Relaxed structures: Tl3CoCl5

In Tl3CoCl5, one Tl atom in 12 (8-fold site) was replaced by Rb or Cd. All runs used one cell of 36 atoms, in which the atoms and the lattice relaxed.

Tl3CoCl5 (started in I4/mcm), spin-polarized, relaxed in r2SCAN+rVV10:
{"group": "Fmmm", "cell": {"a": 11.648, "b": 11.648, "c": 14.385}, "sites": [["Cl", "8e", 0.25, 0.25, 0], ["Cl", "16m", 0, 0.1535, 0.3449], ["Cl", "16n", 0.1534, 0, 0.1551], ["Co", "8i", 0, 0, 0.25], ["Tl", "8f", 0.25, 0.25, 0.25], ["Tl", "8g", 0.1565, 0, 0.5], ["Tl", "8h", 0, 0.1565, 0]]}

Tl3CoCl5 (I4/mcm), spin-polarized, relaxed in HSE06:
{"group": "I4/mcm", "cell": {"a": 8.565, "c": 14.703}, "sites": [["Cl", "4c", 0, 0, 0], ["Cl", "16l", 0.1484, 0.3516, 0.1554], ["Co", "4b", 0, 0.5, 0.25], ["Tl", "4a", 0, 0, 0.25], ["Tl", "8h", 0.1658, 0.3342, 0.5]]}

Rb substituting for Tl (8-fold site) in Tl3CoCl5 (I4/mcm), 1 in 12, spin-polarized, relaxed in r2SCAN:
{"group": "Amm2", "cell": {"a": 11.921, "b": 14.425, "c": 11.917}, "sites": [["Cl", "4c", 0.2506, 0, 0.001], ["Cl", "4c", 0.2553, 0, 0.4989], ["Cl", "4d", 0, 0.1558, 0.399], ["Cl", "4d", 0, 0.1564, 0.0999], ["Cl", "4e", 0.5, 0.1543, 0.5994], ["Cl", "4e", 0.5, 0.1555, 0.9007], ["Cl", "8f", 0.1498, 0.1532, 0.7494], ["Cl", "8f", 0.3491, 0.1566, 0.2484], ["Co", "4d", 0, 0.2488, 0.7502], ["Co", "4e", 0.5, 0.2494, 0.7494], ["Rb", "2a", 0, 0, 0.5936], ["Tl", "2a", 0, 0, 0.9181], ["Tl", "2b", 0.5, 0, 0.0896], ["Tl", "2b", 0.5, 0, 0.408], ["Tl", "4c", 0.1616, 0, 0.2509], ["Tl", "4c", 0.3406, 0, 0.7505], ["Tl", "8f", 0.2515, 0.2482, 0.4999]]}

Rb substituting for Tl (8-fold site) in Tl3CoCl5 (I4/mcm), 1 in 12, spin-polarized, relaxed in PBEsol (doubtful: it relaxed to a cell whose proportions differ from the given one's by over 8%):
{"group": "Amm2", "cell": {"a": 11.717, "b": 14.117, "c": 11.731}, "sites": [["Cl", "4c", 0.2508, 0, 0.0011], ["Cl", "4c", 0.2555, 0, 0.4986], ["Cl", "4d", 0, 0.1555, 0.3982], ["Cl", "4d", 0, 0.1569, 0.0995], ["Cl", "4e", 0.5, 0.1539, 0.5995], ["Cl", "4e", 0.5, 0.1555, 0.9007], ["Cl", "8f", 0.1506, 0.1531, 0.7504], ["Cl", "8f", 0.349, 0.1561, 0.2482], ["Co", "4d", 0, 0.2483, 0.75], ["Co", "4e", 0.5, 0.2495, 0.7494], ["Rb", "2a", 0, 0, 0.5944], ["Tl", "2a", 0, 0, 0.918], ["Tl", "2b", 0.5, 0, 0.0909], ["Tl", "2b", 0.5, 0, 0.406], ["Tl", "4c", 0.1603, 0, 0.2506], ["Tl", "4c", 0.342, 0, 0.7509], ["Tl", "8f", 0.2518, 0.2477, 0.4998]]}

Rb substituting for Tl (8-fold site) in Tl3CoCl5 (I4/mcm), 1 in 12, spin-polarized, relaxed in r2SCAN+rVV10:
{"group": "Amm2", "cell": {"a": 11.71, "b": 14.317, "c": 11.716}, "sites": [["Cl", "4c", 0.2508, 0, 0.001], ["Cl", "4c", 0.2551, 0, 0.4987], ["Cl", "4d", 0, 0.156, 0.4018], ["Cl", "4d", 0, 0.1561, 0.0978], ["Cl", "4e", 0.5, 0.1544, 0.5966], ["Cl", "4e", 0.5, 0.1553, 0.9032], ["Cl", "8f", 0.1524, 0.1527, 0.7495], ["Cl", "8f", 0.3464, 0.1564, 0.2483], ["Co", "4d", 0, 0.2485, 0.7503], ["Co", "4e", 0.5, 0.2494, 0.7493], ["Rb", "2a", 0, 0, 0.596], ["Tl", "2a", 0, 0, 0.9152], ["Tl", "2b", 0.5, 0, 0.0932], ["Tl", "2b", 0.5, 0, 0.4042], ["Tl", "4c", 0.1581, 0, 0.2516], ["Tl", "4c", 0.3442, 0, 0.7502], ["Tl", "8f", 0.2512, 0.2493, 0.4999]]}

Rb substituting for Tl (8-fold site) in Tl3CoCl5 (I4/mcm), 1 in 12, spin-polarized, relaxed in HSE06:
{"group": "Amm2", "cell": {"a": 12.183, "b": 14.642, "c": 12.168}, "sites": [["Cl", "4c", 0.2506, 0, 0.0004], ["Cl", "4c", 0.2552, 0, 0.4983], ["Cl", "4d", 0, 0.1561, 0.1017], ["Cl", "4d", 0, 0.1562, 0.3964], ["Cl", "4e", 0.5, 0.1549, 0.8977], ["Cl", "4e", 0.5, 0.1551, 0.6012], ["Cl", "8f", 0.1471, 0.1532, 0.7469], ["Cl", "8f", 0.3515, 0.1567, 0.2487], ["Co", "4d", 0, 0.249, 0.7494], ["Co", "4e", 0.5, 0.2494, 0.7495], ["Rb", "2a", 0, 0, 0.589], ["Tl", "2a", 0, 0, 0.9232], ["Tl", "2b", 0.5, 0, 0.0842], ["Tl", "2b", 0.5, 0, 0.4147], ["Tl", "4c", 0.1674, 0, 0.2518], ["Tl", "4c", 0.3348, 0, 0.7536], ["Tl", "8f", 0.2516, 0.2458, 0.5016]]}

Cd substituting for Tl (8-fold site) in Tl3CoCl5 (I4/mcm), 1 in 12, spin-polarized, relaxed in r2SCAN:
{"group": "Amm2", "cell": {"a": 11.647, "b": 14.563, "c": 11.967}, "sites": [["Cd", "2a", 0, 0, 0.4993], ["Cl", "4c", 0.2084, 0, 0.5181], ["Cl", "4c", 0.2513, 0, 0.001], ["Cl", "4d", 0, 0.1483, 0.099], ["Cl", "4d", 0, 0.1628, 0.407], ["Cl", "4e", 0.5, 0.153, 0.9017], ["Cl", "4e", 0.5, 0.1573, 0.6025], ["Cl", "8f", 0.1545, 0.1573, 0.7582], ["Cl", "8f", 0.3504, 0.1477, 0.2665], ["Co", "4d", 0, 0.2487, 0.2431], ["Co", "4e", 0.5, 0.2485, 0.2527], ["Tl", "2a", 0, 0, 0.8878], ["Tl", "2b", 0.5, 0, 0.0949], ["Tl", "2b", 0.5, 0, 0.4152], ["Tl", "4c", 0.1601, 0, 0.2299], ["Tl", "4c", 0.3389, 0, 0.7539], ["Tl", "8f", 0.2504, 0.2379, 0.9965]]}

Cd substituting for Tl (8-fold site) in Tl3CoCl5 (I4/mcm), 1 in 12, spin-polarized, relaxed in PBEsol (doubtful: it relaxed to a cell whose proportions differ from the given one's by over 8%):
{"group": "Amm2", "cell": {"a": 11.408, "b": 14.374, "c": 11.731}, "sites": [["Cd", "2a", 0, 0, 0.4916], ["Cl", "4c", 0.2111, 0, 0.5166], ["Cl", "4c", 0.2511, 0, 0.0004], ["Cl", "4d", 0, 0.1476, 0.1005], ["Cl", "4d", 0, 0.1665, 0.4074], ["Cl", "4e", 0.5, 0.1513, 0.9007], ["Cl", "4e", 0.5, 0.1576, 0.6034], ["Cl", "8f", 0.1547, 0.1572, 0.7578], ["Cl", "8f", 0.3508, 0.1474, 0.2661], ["Co", "4d", 0, 0.2496, 0.2437], ["Co", "4e", 0.5, 0.2482, 0.2545], ["Tl", "2a", 0, 0, 0.887], ["Tl", "2b", 0.5, 0, 0.0984], ["Tl", "2b", 0.5, 0, 0.4159], ["Tl", "4c", 0.1592, 0, 0.2306], ["Tl", "4c", 0.3405, 0, 0.7519], ["Tl", "8f", 0.2523, 0.2359, 0.9979]]}

Cd substituting for Tl (8-fold site) in Tl3CoCl5 (I4/mcm), 1 in 12, spin-polarized, relaxed in r2SCAN+rVV10:
{"group": "Amm2", "cell": {"a": 11.426, "b": 14.499, "c": 11.668}, "sites": [["Cd", "2a", 0, 0, 0.5085], ["Cl", "4c", 0.2133, 0, 0.5163], ["Cl", "4c", 0.2504, 0, 0.0008], ["Cl", "4d", 0, 0.1463, 0.095], ["Cl", "4d", 0, 0.1633, 0.4106], ["Cl", "4e", 0.5, 0.1525, 0.9055], ["Cl", "4e", 0.5, 0.1569, 0.5989], ["Cl", "8f", 0.1559, 0.1565, 0.7517], ["Cl", "8f", 0.347, 0.149, 0.2658], ["Co", "4d", 0, 0.2477, 0.2417], ["Co", "4e", 0.5, 0.2491, 0.2531], ["Tl", "2a", 0, 0, 0.8829], ["Tl", "2b", 0.5, 0, 0.0991], ["Tl", "2b", 0.5, 0, 0.414], ["Tl", "4c", 0.1566, 0, 0.234], ["Tl", "4c", 0.3433, 0, 0.7548], ["Tl", "8f", 0.2504, 0.2386, 0.001]]}
